Computed properties of Ga4Cl7 (R-3m)

This crystal was built from In4Br7 (R-3m) by replacing In by Ga, then replacing Br by Cl.

How was it computed?
r2SCAN: meta-GGA DFT (VASP), gave the structure
HSE06@PBE: hybrid DFT (GPAW), at the r2SCAN geometry
PBEsol: plane-wave DFT (VASP), relaxed for itself

Computing times, on virtual CPUs of a shared Intel Xeon server
Method | k-points | One run
r2SCAN (VASP) | 3×3×3 | not given
PBEsol (VASP) | 3×3×3 | not given
HSE06@PBE (GPAW) | 2×2×2 | 6 min on 6 CPUs
One run is the wall time to compute the 22-atom cell from scratch, at fixed geometry with those k-points, plus any analysis of its bands, orbitals and charges, which differs between methods.

A machine-learned potential finds that this structure, once disturbed, distorts and gains at least 10 meV per atom.

Where are the atoms?
data_Ga4Cl7
_symmetry_space_group_name_H-M 'R-3m'
_symmetry_Int_Tables_number 166
_cell_length_a 6.93
_cell_length_b 6.93
_cell_length_c 42.886
_cell_angle_alpha 90
_cell_angle_beta 90
_cell_angle_gamma 120
loop_
_atom_site_label
_atom_site_fract_x
_atom_site_fract_y
_atom_site_fract_z
Cl1 0.0124 0.5062 0.1344
Cl2 0.3255 0.1628 0.0583
Cl3 0 0 0.3433
Ga1 0 0 0.1542
Ga2 0 0 0.2926
Ga3 0 0 0.4167
Ga4 0 0 0.5
Ga5 0 0 0

What is known of its stability?
At 0 K, the machine-learned potential PET-OMAD-S finds it unstable, with imaginary vibration at the zone centre (down to 36i cm⁻¹).

What does the calculation predict?
Property | r2SCAN | HSE06@PBE | PBEsol
Band gap (eV) | 3.38 | 3.96 | 2.82
Formation energy (eV/atom) | −1.065 | n/a | −0.940
Volume per atom (Å³) | 27.02 | n/a | 25.81
Harmonic-mean electron mass (m_e) | 0.762 | n/a | 0.660
Harmonic-mean hole mass (m_e) | 2.74 | n/a | 2.61

In r2SCAN the gap is indirect; the valence edge is mainly Cl p and Ga s; the conduction edge is mainly Ga s and Cl p.